Relaxed structures: Ba2BiNbO6

Hydrostatic pressure was applied to Ba2BiNbO6. The atoms and the lattice relaxed at each pressure.

Ba2BiNbO6 (P4/mmm), at 2 GPa, relaxed in PBEsol (VASP):
{"group": "P4/mmm", "cell": {"a": 4.259, "c": 8.501}, "sites": [["Ba", "2g", 0, 0, 0.2479], ["Bi", "1d", 0.5, 0.5, 0.5], ["Nb", "1c", 0.5, 0.5, 0], ["O", "2e", 0, 0.5, 0.5], ["O", "2f", 0, 0.5, 0], ["O", "2h", 0.5, 0.5, 0.2248]]}

Ba2BiNbO6 (P4/mmm), at 4 GPa, relaxed in PBEsol (VASP):
{"group": "P4/mmm", "cell": {"a": 4.24, "c": 8.457}, "sites": [["Ba", "2g", 0, 0, 0.2479], ["Bi", "1d", 0.5, 0.5, 0.5], ["Nb", "1c", 0.5, 0.5, 0], ["O", "2e", 0, 0.5, 0.5], ["O", "2f", 0, 0.5, 0], ["O", "2h", 0.5, 0.5, 0.2256]]}

Ba2BiNbO6 (P4/mmm), at 6 GPa, relaxed in PBEsol (VASP):
{"group": "P4/mmm", "cell": {"a": 4.221, "c": 8.416}, "sites": [["Ba", "2g", 0, 0, 0.2476], ["Bi", "1d", 0.5, 0.5, 0.5], ["Nb", "1c", 0.5, 0.5, 0], ["O", "2e", 0, 0.5, 0.5], ["O", "2f", 0, 0.5, 0], ["O", "2h", 0.5, 0.5, 0.2264]]}
